Relaxed structures: Zn2Si3O8

One point defect at a time was put into Zn2Si3O8: Zn vacancy; Si-on-Zn antisite; Si interstitial. The perfect cell has 26 atoms. Its lattice was held, and the atoms relaxed.

Zn2Si3O8 (C2/m), relaxed in PBEsol:
{"group": "C2/m", "cell": {"a": 11.455, "b": 2.76, "c": 9.563, "beta": 124.97}, "sites": [["O", "4i", 0.093, 0, 0.1465], ["O", "4i", 0.1275, 0.5, 0.954], ["O", "4i", 0.1494, 0.5, 0.4055], ["O", "4i", 0.179, 0, 0.6572], ["Si", "2b", 0, 0.5, 0], ["Si", "4i", 0.233, 0, 0.3646], ["Zn", "4i", 0.1513, 0, 0.8336]]}

A neutral Zn vacancy in Zn2Si3O8 (C2/m), 26-atom cell, spin-polarized, relaxed in PBEsol:
25
Lattice="0 -5.5193 0 5.7254 -1.3798 -0.1634 0.4696 1.3798 7.826" pbc="T T T"
Si 0.283 -5.516 0.215
O 4.987 -5.543 0.202
Si 0.235 -2.783 0.172
O 4.899 -2.76 0.22
Zn 3.09 -2.825 0.96
O 0.683 -2.765 1.92
O 0.763 0.001 1.919
O 2.732 -4.059 2.505
O 2.716 -1.481 2.467
Si 1.068 -4.133 3.045
Si 1.06 -1.387 3.04
O 5.174 -2.746 3.436
O 5.196 -5.526 3.487
Zn 4 -1.367 3.922
Zn 4.035 -4.14 3.971
O 1.487 0 4.139
O 1.427 -2.753 4.176
O 3.01 -4.133 5.62
O 3.017 -1.364 5.613
Si 1.906 -2.743 5.892
Si 1.892 0.005 5.885
O 0.718 -1.372 6.204
O 0.765 -4.128 6.259
O 2.091 -2.676 7.69
O 1.985 -0.036 7.711

A neutral Si-on-Zn antisite in Zn2Si3O8 (C2/m), 26-atom cell, relaxed in PBEsol:
26
Lattice="0 -5.5193 0 5.7254 -1.3798 -0.1634 0.4696 1.3798 7.826" pbc="T T T"
Si 0.313 -2.747 0.131
Si 0.301 -5.505 0.174
O 4.971 -2.781 0.16
O 4.997 -5.459 0.271
Zn 3.244 -2.534 1.038
O 0.915 -2.723 1.85
Si 3.604 -5.864 1.869
O 0.819 -0.042 1.855
O 2.863 -4.268 2.322
Si 1.084 -4.152 2.915
O 4.966 -5.55 3.021
Si 1.043 -1.384 3.088
O 2.756 -1.255 3.05
O 5.127 -2.753 3.332
Zn 4.046 -4.094 4.028
O 1.336 -2.858 4.119
O 1.223 0.116 4.171
Zn 4.435 -1.387 4.453
O 2.955 -4.144 5.585
O 2.947 -1.37 5.641
Si 1.828 -2.765 5.827
Si 1.831 0.015 5.826
O 0.66 -1.382 6.136
O 0.648 -4.116 6.215
O 2.007 -2.737 7.61
O 1.97 -0.012 7.592

A neutral Si interstitial in Zn2Si3O8 (C2/m), 26-atom cell, relaxed in PBEsol:
27
Lattice="0 -5.5193 0 5.7254 -1.3798 -0.1634 0.4696 1.3798 7.826" pbc="T T T"
O 5.124 -5.507 0.097
Si 0.332 -5.548 0.183
Si 0.386 -2.746 0.168
O 4.945 -2.766 0.283
O 0.906 -2.708 1.841
O 0.87 -0.052 1.834
Zn 3.798 -2.736 1.877
Si 3.446 -5.571 2.058
O 4.978 -5.504 2.668
O 2.745 -4.176 2.689
Si 0.987 -4.13 2.921
O 2.744 -1.35 2.854
Si 0.994 -1.39 3.067
O 5.065 -2.751 3.382
O 1.217 -2.836 4.146
O 1.215 0.08 4.14
Zn 4.575 -4.35 4.581
Zn 4.542 -1.165 4.723
O 2.775 -1.411 5.572
O 2.892 -4.088 5.711
Si 1.75 -2.747 5.831
Si 1.78 -0.011 5.787
O 0.565 -1.349 6.2
O 0.694 -4.162 6.272
Zn 3.657 -4.166 7.614
O 2.07 -2.711 7.611
O 1.976 -0.038 7.601
